Relaxed structures: Pb3HgTe4

Hydrostatic pressure was applied to Pb3HgTe4. The atoms and the lattice relaxed at each pressure.

Pb3HgTe4 (P4/mmm), unstable to distortion according to a learned potential, relaxed in PBEsol (VASP):
{"group": "P4/mmm", "cell": {"a": 4.48, "c": 12.724}, "sites": [["Hg", "1b", 0, 0, 0.5], ["Pb", "1a", 0, 0, 0], ["Pb", "2h", 0.5, 0.5, 0.2527], ["Te", "1c", 0.5, 0.5, 0], ["Te", "1d", 0.5, 0.5, 0.5], ["Te", "2g", 0, 0, 0.2546]]}

Pb3HgTe4 (P4/mmm), unstable to distortion according to a learned potential, relaxed in LDA (GPAW):
{"group": "P4/mmm", "cell": {"a": 4.425, "c": 12.559}, "sites": [["Hg", "1b", 0, 0, 0.5], ["Pb", "1a", 0, 0, 0], ["Pb", "2h", 0.5, 0.5, 0.2529], ["Te", "1c", 0.5, 0.5, 0], ["Te", "1d", 0.5, 0.5, 0.5], ["Te", "2g", 0, 0, 0.2553]]}

Pb3HgTe4 (P4/mmm), unstable to distortion according to a learned potential, relaxed in rMS-RPBEl (VASP):
{"group": "P4/mmm", "cell": {"a": 4.532, "c": 12.89}, "sites": [["Hg", "1b", 0, 0, 0.5], ["Pb", "1a", 0, 0, 0], ["Pb", "2h", 0.5, 0.5, 0.2528], ["Te", "1c", 0.5, 0.5, 0], ["Te", "1d", 0.5, 0.5, 0.5], ["Te", "2g", 0, 0, 0.2537]]}

Pb3HgTe4 (P4/mmm), unstable to distortion according to a learned potential, relaxed in SCAN (VASP):
{"group": "P4/mmm", "cell": {"a": 4.513, "c": 12.842}, "sites": [["Hg", "1b", 0, 0, 0.5], ["Pb", "1a", 0, 0, 0], ["Pb", "2h", 0.5, 0.5, 0.2529], ["Te", "1c", 0.5, 0.5, 0], ["Te", "1d", 0.5, 0.5, 0.5], ["Te", "2g", 0, 0, 0.254]]}

Pb3HgTe4 (P4/mmm), unstable to distortion according to a learned potential, relaxed in vdW-DF-cx (SIESTA):
{"group": "P4/mmm", "cell": {"a": 4.527, "c": 12.775}, "sites": [["Hg", "1b", 0, 0, 0.5], ["Pb", "1a", 0, 0, 0], ["Pb", "2h", 0.5, 0.5, 0.2523], ["Te", "1c", 0.5, 0.5, 0], ["Te", "1d", 0.5, 0.5, 0.5], ["Te", "2g", 0, 0, 0.2586]]}

Pb3HgTe4 (P4/mmm), at 2 GPa, relaxed in r2SCAN (VASP):
{"group": "P4/mmm", "cell": {"a": 4.483, "c": 12.722}, "sites": [["Hg", "1b", 0, 0, 0.5], ["Pb", "1a", 0, 0, 0], ["Pb", "2h", 0.5, 0.5, 0.2533], ["Te", "1c", 0.5, 0.5, 0], ["Te", "1d", 0.5, 0.5, 0.5], ["Te", "2g", 0, 0, 0.2542]]}

Pb3HgTe4 (P4/mmm), at 2 GPa, relaxed in PBEsol (VASP):
{"group": "P4/mmm", "cell": {"a": 4.421, "c": 12.554}, "sites": [["Hg", "1b", 0, 0, 0.5], ["Pb", "1a", 0, 0, 0], ["Pb", "2h", 0.5, 0.5, 0.2527], ["Te", "1c", 0.5, 0.5, 0], ["Te", "1d", 0.5, 0.5, 0.5], ["Te", "2g", 0, 0, 0.2548]]}

Pb3HgTe4 (P4/mmm), at 2 GPa, relaxed in rMS-RPBEl (VASP):
{"group": "P4/mmm", "cell": {"a": 4.463, "c": 12.682}, "sites": [["Hg", "1b", 0, 0, 0.5], ["Pb", "1a", 0, 0, 0], ["Pb", "2h", 0.5, 0.5, 0.2528], ["Te", "1c", 0.5, 0.5, 0], ["Te", "1d", 0.5, 0.5, 0.5], ["Te", "2g", 0, 0, 0.2543]]}

Pb3HgTe4 (P4/mmm), at 2 GPa, relaxed in SCAN (VASP):
{"group": "P4/mmm", "cell": {"a": 4.45, "c": 12.657}, "sites": [["Hg", "1b", 0, 0, 0.5], ["Pb", "1a", 0, 0, 0], ["Pb", "2h", 0.5, 0.5, 0.2529], ["Te", "1c", 0.5, 0.5, 0], ["Te", "1d", 0.5, 0.5, 0.5], ["Te", "2g", 0, 0, 0.2543]]}

Pb3HgTe4 (P4/mmm), at 2 GPa, relaxed in vdW-DF-cx (SIESTA):
{"group": "P4/mmm", "cell": {"a": 4.463, "c": 12.616}, "sites": [["Hg", "1b", 0, 0, 0.5], ["Pb", "1a", 0, 0, 0], ["Pb", "2h", 0.5, 0.5, 0.2521], ["Te", "1c", 0.5, 0.5, 0], ["Te", "1d", 0.5, 0.5, 0.5], ["Te", "2g", 0, 0, 0.258]]}

Pb3HgTe4 (P4/mmm), at 4 GPa, relaxed in r2SCAN (VASP):
{"group": "P4/mmm", "cell": {"a": 4.429, "c": 12.57}, "sites": [["Hg", "1b", 0, 0, 0.5], ["Pb", "1a", 0, 0, 0], ["Pb", "2h", 0.5, 0.5, 0.2531], ["Te", "1c", 0.5, 0.5, 0], ["Te", "1d", 0.5, 0.5, 0.5], ["Te", "2g", 0, 0, 0.2543]]}

Pb3HgTe4 (P4/mmm), at 4 GPa, relaxed in PBEsol (VASP):
{"group": "P4/mmm", "cell": {"a": 4.371, "c": 12.413}, "sites": [["Hg", "1b", 0, 0, 0.5], ["Pb", "1a", 0, 0, 0], ["Pb", "2h", 0.5, 0.5, 0.2526], ["Te", "1c", 0.5, 0.5, 0], ["Te", "1d", 0.5, 0.5, 0.5], ["Te", "2g", 0, 0, 0.2549]]}

Pb3HgTe4 (P4/mmm), at 4 GPa, relaxed in rMS-RPBEl (VASP):
{"group": "P4/mmm", "cell": {"a": 4.406, "c": 12.519}, "sites": [["Hg", "1b", 0, 0, 0.5], ["Pb", "1a", 0, 0, 0], ["Pb", "2h", 0.5, 0.5, 0.2527], ["Te", "1c", 0.5, 0.5, 0], ["Te", "1d", 0.5, 0.5, 0.5], ["Te", "2g", 0, 0, 0.2546]]}

Pb3HgTe4 (P4/mmm), at 4 GPa, relaxed in SCAN (VASP):
{"group": "P4/mmm", "cell": {"a": 4.397, "c": 12.5}, "sites": [["Hg", "1b", 0, 0, 0.5], ["Pb", "1a", 0, 0, 0], ["Pb", "2h", 0.5, 0.5, 0.2528], ["Te", "1c", 0.5, 0.5, 0], ["Te", "1d", 0.5, 0.5, 0.5], ["Te", "2g", 0, 0, 0.2548]]}

Pb3HgTe4 (P4/mmm), at 4 GPa, relaxed in vdW-DF-cx (SIESTA):
{"group": "P4/mmm", "cell": {"a": 4.413, "c": 12.469}, "sites": [["Hg", "1b", 0, 0, 0.5], ["Pb", "1a", 0, 0, 0], ["Pb", "2h", 0.5, 0.5, 0.2521], ["Te", "1c", 0.5, 0.5, 0], ["Te", "1d", 0.5, 0.5, 0.5], ["Te", "2g", 0, 0, 0.2577]]}

Pb3HgTe4 (P4/mmm), at 6 GPa, relaxed in r2SCAN (VASP):
{"group": "P4/mmm", "cell": {"a": 4.384, "c": 12.439}, "sites": [["Hg", "1b", 0, 0, 0.5], ["Pb", "1a", 0, 0, 0], ["Pb", "2h", 0.5, 0.5, 0.2529], ["Te", "1c", 0.5, 0.5, 0], ["Te", "1d", 0.5, 0.5, 0.5], ["Te", "2g", 0, 0, 0.2545]]}

Pb3HgTe4 (P4/mmm), at 6 GPa, relaxed in PBEsol (VASP):
{"group": "P4/mmm", "cell": {"a": 4.328, "c": 12.289}, "sites": [["Hg", "1b", 0, 0, 0.5], ["Pb", "1a", 0, 0, 0], ["Pb", "2h", 0.5, 0.5, 0.2525], ["Te", "1c", 0.5, 0.5, 0], ["Te", "1d", 0.5, 0.5, 0.5], ["Te", "2g", 0, 0, 0.255]]}

Pb3HgTe4 (P4/mmm), at 6 GPa, relaxed in rMS-RPBEl (VASP):
{"group": "P4/mmm", "cell": {"a": 4.357, "c": 12.382}, "sites": [["Hg", "1b", 0, 0, 0.5], ["Pb", "1a", 0, 0, 0], ["Pb", "2h", 0.5, 0.5, 0.2524], ["Te", "1c", 0.5, 0.5, 0], ["Te", "1d", 0.5, 0.5, 0.5], ["Te", "2g", 0, 0, 0.2548]]}

Pb3HgTe4 (P4/mmm), at 6 GPa, relaxed in SCAN (VASP):
{"group": "P4/mmm", "cell": {"a": 4.352, "c": 12.372}, "sites": [["Hg", "1b", 0, 0, 0.5], ["Pb", "1a", 0, 0, 0], ["Pb", "2h", 0.5, 0.5, 0.2527], ["Te", "1c", 0.5, 0.5, 0], ["Te", "1d", 0.5, 0.5, 0.5], ["Te", "2g", 0, 0, 0.255]]}

Pb3HgTe4 (P4/mmm), at 6 GPa, relaxed in vdW-DF-cx (SIESTA):
{"group": "P4/mmm", "cell": {"a": 4.368, "c": 12.358}, "sites": [["Hg", "1b", 0, 0, 0.5], ["Pb", "1a", 0, 0, 0], ["Pb", "2h", 0.5, 0.5, 0.2518], ["Te", "1c", 0.5, 0.5, 0], ["Te", "1d", 0.5, 0.5, 0.5], ["Te", "2g", 0, 0, 0.2574]]}

Pb3HgTe4 (P4/mmm), at 8 GPa, relaxed in r2SCAN (VASP):
{"group": "P4/mmm", "cell": {"a": 4.343, "c": 12.325}, "sites": [["Hg", "1b", 0, 0, 0.5], ["Pb", "1a", 0, 0, 0], ["Pb", "2h", 0.5, 0.5, 0.2528], ["Te", "1c", 0.5, 0.5, 0], ["Te", "1d", 0.5, 0.5, 0.5], ["Te", "2g", 0, 0, 0.2546]]}

Pb3HgTe4 (P4/mmm), at 8 GPa, relaxed in PBEsol (VASP):
{"group": "P4/mmm", "cell": {"a": 4.289, "c": 12.186}, "sites": [["Hg", "1b", 0, 0, 0.5], ["Pb", "1a", 0, 0, 0], ["Pb", "2h", 0.5, 0.5, 0.2524], ["Te", "1c", 0.5, 0.5, 0], ["Te", "1d", 0.5, 0.5, 0.5], ["Te", "2g", 0, 0, 0.255]]}

Pb3HgTe4 (P4/mmm), at 8 GPa, relaxed in LDA (GPAW):
{"group": "P4/mmm", "cell": {"a": 4.251, "c": 12.068}, "sites": [["Hg", "1b", 0, 0, 0.5], ["Pb", "1a", 0, 0, 0], ["Pb", "2h", 0.5, 0.5, 0.2523], ["Te", "1c", 0.5, 0.5, 0], ["Te", "1d", 0.5, 0.5, 0.5], ["Te", "2g", 0, 0, 0.2554]]}

Pb3HgTe4 (P4/mmm), at 8 GPa, relaxed in rMS-RPBEl (VASP):
{"group": "P4/mmm", "cell": {"a": 4.315, "c": 12.265}, "sites": [["Hg", "1b", 0, 0, 0.5], ["Pb", "1a", 0, 0, 0], ["Pb", "2h", 0.5, 0.5, 0.2523], ["Te", "1c", 0.5, 0.5, 0], ["Te", "1d", 0.5, 0.5, 0.5], ["Te", "2g", 0, 0, 0.2549]]}

Pb3HgTe4 (P4/mmm), at 8 GPa, relaxed in SCAN (VASP):
{"group": "P4/mmm", "cell": {"a": 4.312, "c": 12.258}, "sites": [["Hg", "1b", 0, 0, 0.5], ["Pb", "1a", 0, 0, 0], ["Pb", "2h", 0.5, 0.5, 0.2526], ["Te", "1c", 0.5, 0.5, 0], ["Te", "1d", 0.5, 0.5, 0.5], ["Te", "2g", 0, 0, 0.2552]]}

Pb3HgTe4 (P4/mmm), at 8 GPa, relaxed in vdW-DF-cx (SIESTA):
{"group": "P4/mmm", "cell": {"a": 4.333, "c": 12.253}, "sites": [["Hg", "1b", 0, 0, 0.5], ["Pb", "1a", 0, 0, 0], ["Pb", "2h", 0.5, 0.5, 0.2518], ["Te", "1c", 0.5, 0.5, 0], ["Te", "1d", 0.5, 0.5, 0.5], ["Te", "2g", 0, 0, 0.2574]]}
